Crystal record: Ba2Zn4Si3GeO14 (Pm)

Ba2Zn4Si3GeO14 was modelled from BaZn2Si2O7 (Cmc21) by replacing 25% of the Si by Ge in an ordered pattern.

VASP relaxed the cell in r2SCAN, with PBE PAW potentials (O, Si, Zn, Ge_d, Ba_sv_GW), a 520 eV cutoff, Gaussian smearing of 0.02 eV. That geometry also served for the hybrid HSE06 (VASP). A copy was also relaxed with PBEsol (Quantum ESPRESSO).

Computing times, on virtual CPUs of a shared Intel Xeon server
Method | k-points | One run
r2SCAN (VASP) | 3×3×3 | not given
r2SCAN (GPAW) | 3×3×3 | 20 min on 8 CPUs
PBEsol (Quantum ESPRESSO) | 3×3×3 | not given
HSE06 (VASP) | 2×2×2 | not given
One run is the wall time to compute the 24-atom cell from scratch, at fixed geometry with those k-points, plus any analysis of its bands, orbitals and charges, which differs between methods.

Band gap (eV): r2SCAN gives 3.78, HSE06 gives 5.05, PBEsol gives 3.20
Formation energy (eV/atom): r2SCAN gives −2.557, PBEsol gives −2.366
Volume per atom (Å³): r2SCAN gives 14.33, PBEsol gives 14.28
Harmonic-mean electron mass (m_e): r2SCAN gives 0.415

In r2SCAN the gap is indirect; the valence edge is mainly O p and Zn d; the conduction edge is mainly O s and Zn s. The force field rigid-ion Morse has no result, as it relaxes the crystal to another structure.

At 0 K, the machine-learned potential MACE-MPA-0 finds no imaginary vibration in a supercell of 48 atoms.

Monoclinic, Pm (No. 6), with a = 7.613 Å, b = 6.646 Å, c = 7.654 Å, β = 117.4°
O 1b (0.397, 1/2, 0.386), 1a (0.621, 0, 0.622), 2c (0.052, 0.277, 0.313), 2c (0.942, 0.205, 0.677), 2c (0.322, 0.295, 0.060), 2c (0.675, 0.205, 0.939), 1b (0.277, 1/2, 0.673), 1a (0.722, 0, 0.343), 1b (0.660, 1/2, 0.263), 1a (0.341, 0, 0.728)
Ge 1b (0.173, 1/2, 0.414)
Si 1a (0.822, 0, 0.585), 1b (0.419, 1/2, 0.177), 1a (0.583, 0, 0.821)
Zn 2c (0.769, 0.245, 0.219), 2c (0.225, 0.247, 0.780)
Ba 1a (0.279, 0, 0.272), 1b (0.737, 1/2, 0.739)